InAlSeTe (P3m1)

InAlSeTe was built from InGaSeTe (P3m1; itself made from GaTe by substitution) by replacing Ga by Al.

Method
Structure relaxed by rev-vdW-DF2 in the program VASP. Also run on that structure: the hybrid HSE06@PBE (GPAW) and LDA (GPAW).

Computing times, on virtual CPUs of a shared server
Method | k-points | One run
rev-vdW-DF2 (VASP) | 11×11×2 | not given
LDA (GPAW) | 11×11×2 | 2.4 min on 2 CPUs
HSE06@PBE (GPAW) | 6×6×1 | 1.9 min on 2 CPUs
One run is the wall time to compute the 8-atom cell from scratch, at fixed geometry with those k-points, plus any analysis of its bands, orbitals and charges, which differs between methods.

Spin-orbit coupling is left out of the properties listed below, though the crystal holds Te.

Properties
Property | Method and value
Band gap (eV) | rev-vdW-DF2 gives 0.34, HSE06@PBE gives 1.00, LDA gives 0.25
Formation energy (eV/atom) | rev-vdW-DF2 gives −0.429
Volume per atom (Å³) | rev-vdW-DF2 gives 30.47
Harmonic-mean electron mass (m_e) | rev-vdW-DF2 gives 0.112
Harmonic-mean hole mass (m_e) | rev-vdW-DF2 gives 0.33

In rev-vdW-DF2 the gap is direct; the valence edge is mainly Te p.

Structure
The crystal is trigonal (P3m1). Its primitive cell in POSCAR format:
InAlSeTe
1.0
4.0544 0 0
-2.0272 3.5113 0
0 0 17.1253
Al Se In Te
2 2 2 2
Direct
0.3333 0.6667 0.1703
0.6667 0.3333 0.8369
0.3333 0.6667 0.8975
0.6667 0.3333 0.4025
0.6667 0.3333 0.6814
0.3333 0.6667 0.3266
0.6667 0.3333 0.094
0.3333 0.6667 0.5907